Relaxed structures: Zn2SiO4

A uniaxial stress strained Zn2SiO4 along [001]. Positive strain is tensile. Indices refer to the conventional cell of the ordered crystal (I-42m). The atoms and the rest of the lattice relaxed, so that the only stress is the imposed one.

Zn2SiO4 (I-42m), relaxed in LDA+U (VASP):
{"group": "I-42m", "cell": {"a": 4.501, "c": 7.668}, "sites": [["O", "8i", 0.2078, 0.2078, 0.8753], ["Si", "2a", 0, 0, 0], ["Zn", "4d", 0, 0.5, 0.25]]}

Zn2SiO4 (I-42m), relaxed in mBEEF (VASP):
{"group": "I-42m", "cell": {"a": 4.759, "c": 7.764}, "sites": [["O", "8i", 0.1973, 0.1973, 0.8788], ["Si", "2a", 0, 0, 0], ["Zn", "4d", 0, 0.5, 0.25]]}

Zn2SiO4 (I-42m), relaxed in LDA (SIESTA):
{"group": "I-42m", "cell": {"a": 4.698, "c": 7.388}, "sites": [["O", "8i", 0.2071, 0.2071, 0.8808], ["Si", "2a", 0, 0, 0], ["Zn", "4d", 0, 0.5, 0.25]]}

Zn2SiO4 (I-42m), -0.5% uniaxial strain along [001], relaxed in r2SCAN (VASP):
{"group": "I-42m", "cell": {"a": 4.746, "c": 7.662}, "sites": [["O", "8i", 0.1997, 0.1997, 0.8783], ["Si", "2a", 0, 0, 0], ["Zn", "4d", 0, 0.5, 0.25]]}

Zn2SiO4 (I-42m), -0.5% uniaxial strain along [001], relaxed in PBEsol (Quantum ESPRESSO):
{"group": "I-42m", "cell": {"a": 4.73, "c": 7.673}, "sites": [["O", "8i", 0.2018, 0.2018, 0.8786], ["Si", "2a", 0, 0, 0], ["Zn", "4d", 0, 0.5, 0.25]]}

Zn2SiO4 (I-42m), -0.5% uniaxial strain along [001], relaxed in LDA+U (VASP):
{"group": "I-42m", "cell": {"a": 4.512, "c": 7.628}, "sites": [["O", "8i", 0.2077, 0.2077, 0.8751], ["Si", "2a", 0, 0, 0], ["Zn", "4d", 0, 0.5, 0.25]]}

Zn2SiO4 (I-42m), -0.5% uniaxial strain along [001], relaxed in mBEEF (VASP):
{"group": "I-42m", "cell": {"a": 4.769, "c": 7.724}, "sites": [["O", "8i", 0.1971, 0.1971, 0.8786], ["Si", "2a", 0, 0, 0], ["Zn", "4d", 0, 0.5, 0.25]]}

Zn2SiO4 (I-42m), -0.5% uniaxial strain along [001], relaxed in LDA (SIESTA):
{"group": "I-42m", "cell": {"a": 4.708, "c": 7.351}, "sites": [["O", "8i", 0.2069, 0.2069, 0.8807], ["Si", "2a", 0, 0, 0], ["Zn", "4d", 0, 0.5, 0.25]]}

Zn2SiO4 (I-42m), +0.5% uniaxial strain along [001], relaxed in r2SCAN (VASP):
{"group": "I-42m", "cell": {"a": 4.726, "c": 7.739}, "sites": [["O", "8i", 0.2, 0.2, 0.8788], ["Si", "2a", 0, 0, 0], ["Zn", "4d", 0, 0.5, 0.25]]}

Zn2SiO4 (I-42m), +0.5% uniaxial strain along [001], relaxed in PBEsol (Quantum ESPRESSO):
{"group": "I-42m", "cell": {"a": 4.71, "c": 7.75}, "sites": [["O", "8i", 0.2021, 0.2021, 0.8791], ["Si", "2a", 0, 0, 0], ["Zn", "4d", 0, 0.5, 0.25]]}

Zn2SiO4 (I-42m), +0.5% uniaxial strain along [001], relaxed in LDA+U (VASP):
{"group": "I-42m", "cell": {"a": 4.491, "c": 7.705}, "sites": [["O", "8i", 0.208, 0.208, 0.8755], ["Si", "2a", 0, 0, 0], ["Zn", "4d", 0, 0.5, 0.25]]}

Zn2SiO4 (I-42m), +0.5% uniaxial strain along [001], relaxed in mBEEF (VASP):
{"group": "I-42m", "cell": {"a": 4.749, "c": 7.802}, "sites": [["O", "8i", 0.1974, 0.1974, 0.879], ["Si", "2a", 0, 0, 0], ["Zn", "4d", 0, 0.5, 0.25]]}

Zn2SiO4 (I-42m), +0.5% uniaxial strain along [001], relaxed in LDA (SIESTA):
{"group": "I-42m", "cell": {"a": 4.689, "c": 7.425}, "sites": [["O", "8i", 0.2072, 0.2072, 0.881], ["Si", "2a", 0, 0, 0], ["Zn", "4d", 0, 0.5, 0.25]]}

Zn2SiO4 (I-42m), +1% uniaxial strain along [001], relaxed in r2SCAN (VASP):
{"group": "I-42m", "cell": {"a": 4.715, "c": 7.778}, "sites": [["O", "8i", 0.2002, 0.2002, 0.879], ["Si", "2a", 0, 0, 0], ["Zn", "4d", 0, 0.5, 0.25]]}

Zn2SiO4 (I-42m), +1% uniaxial strain along [001], relaxed in PBEsol (Quantum ESPRESSO):
{"group": "I-42m", "cell": {"a": 4.7, "c": 7.789}, "sites": [["O", "8i", 0.2023, 0.2023, 0.8793], ["Si", "2a", 0, 0, 0], ["Zn", "4d", 0, 0.5, 0.25]]}

Zn2SiO4 (I-42m), +1% uniaxial strain along [001], relaxed in LDA+U (VASP):
{"group": "I-42m", "cell": {"a": 4.481, "c": 7.743}, "sites": [["O", "8i", 0.2082, 0.2082, 0.8757], ["Si", "2a", 0, 0, 0], ["Zn", "4d", 0, 0.5, 0.25]]}

Zn2SiO4 (I-42m), +1% uniaxial strain along [001], relaxed in mBEEF (VASP):
{"group": "I-42m", "cell": {"a": 4.74, "c": 7.841}, "sites": [["O", "8i", 0.1975, 0.1975, 0.8792], ["Si", "2a", 0, 0, 0], ["Zn", "4d", 0, 0.5, 0.25]]}

Zn2SiO4 (I-42m), +1% uniaxial strain along [001], relaxed in LDA (SIESTA):
{"group": "I-42m", "cell": {"a": 4.679, "c": 7.462}, "sites": [["O", "8i", 0.2073, 0.2073, 0.8811], ["Si", "2a", 0, 0, 0], ["Zn", "4d", 0, 0.5, 0.25]]}

Zn2SiO4 (I-42m), +1% uniaxial strain along [001], other dimensions held, relaxed in r2SCAN (VASP):
{"group": "I-42m", "cell": {"a": 4.736, "c": 7.778}, "sites": [["O", "8i", 0.1993, 0.1993, 0.8785], ["Si", "2a", 0, 0, 0], ["Zn", "4d", 0, 0.5, 0.25]]}

Zn2SiO4 (I-42m), +1% uniaxial strain along [001], other dimensions held, relaxed in PBEsol (Quantum ESPRESSO):
{"group": "I-42m", "cell": {"a": 4.72, "c": 7.789}, "sites": [["O", "8i", 0.2013, 0.2013, 0.8788], ["Si", "2a", 0, 0, 0], ["Zn", "4d", 0, 0.5, 0.25]]}

Zn2SiO4 (I-42m), +1% uniaxial strain along [001], other dimensions held, relaxed in LDA+U (VASP):
{"group": "I-42m", "cell": {"a": 4.501, "c": 7.743}, "sites": [["O", "8i", 0.2072, 0.2072, 0.8752], ["Si", "2a", 0, 0, 0], ["Zn", "4d", 0, 0.5, 0.25]]}

Zn2SiO4 (I-42m), +1% uniaxial strain along [001], other dimensions held, relaxed in mBEEF (VASP):
{"group": "I-42m", "cell": {"a": 4.759, "c": 7.841}, "sites": [["O", "8i", 0.1967, 0.1967, 0.8788], ["Si", "2a", 0, 0, 0], ["Zn", "4d", 0, 0.5, 0.25]]}

Zn2SiO4 (I-42m), +1% uniaxial strain along [001], other dimensions held, relaxed in LDA (SIESTA):
{"group": "I-42m", "cell": {"a": 4.698, "c": 7.462}, "sites": [["O", "8i", 0.2063, 0.2063, 0.8805], ["Si", "2a", 0, 0, 0], ["Zn", "4d", 0, 0.5, 0.25]]}
